Computed properties of Hf2Ti3MoN6 (Cm)

This crystal was modelled from Hf2Ti3VN6 (Cm; itself made from TiN by substitution) by replacing V by Mo.

Method
Structure relaxed by PBEsol in a DFT program. Relaxed separately: the machine-learned potential SevenNet-0 and r2SCAN.

Computing times, on virtual CPUs of a shared Intel Xeon (Granite Rapids) server
Method | k-points | One run
PBEsol | 11×6×11 | 3 min on 4 CPUs
r2SCAN | 11×6×11 | 1.8 min on 6 CPUs
SevenNet-0 | n/a | under 1 s on 1 CPU
One run is the wall time to compute the 12-atom cell from scratch, at fixed geometry with those k-points, plus any analysis of its bands, orbitals and charges, which differs between methods.

The density of states is a broadened average over interpolated bands, and can be 20% or more from the value at the Fermi level itself.

Structure
The crystal is monoclinic (Cm). Its primitive cell in extended XYZ format, in Å:
12
Lattice="0 3.0494 0 -6.1281 0 0.0019 1.5493 -1.5247 6.5174" pbc="T T T"
N -4.648 1.525 4.352
N -2.989 0 2.11
N -4.547 1.525 0.022
N -1.59 1.525 0.009
N -1.462 1.525 4.34
N -0.038 0 2.203
Ti -1.553 1.525 2.254
Ti -1.507 1.525 6.423
Ti -0.063 0 4.342
Mo -2.992 0 4.351
Hf 1.527 1.525 6.475
Hf -4.547 1.525 2.232

Stability
At 0 K, SevenNet-0 finds it unstable, with imaginary vibration in a supercell of 24 atoms (down to 90i cm⁻¹).

Properties
Property | PBEsol | SevenNet-0 | r2SCAN
Formation energy (eV/atom) | −1.637 | −1.525 | −1.649
Volume per atom (Å³) | 10.15 | 10.43 | 10.36
Bulk modulus (GPa) | n/a | 259 | n/a
Density of states within 0.4 eV of E_F (states/eV per atom) | 0.41 | n/a | 0.39

It has no band gap in PBEsol.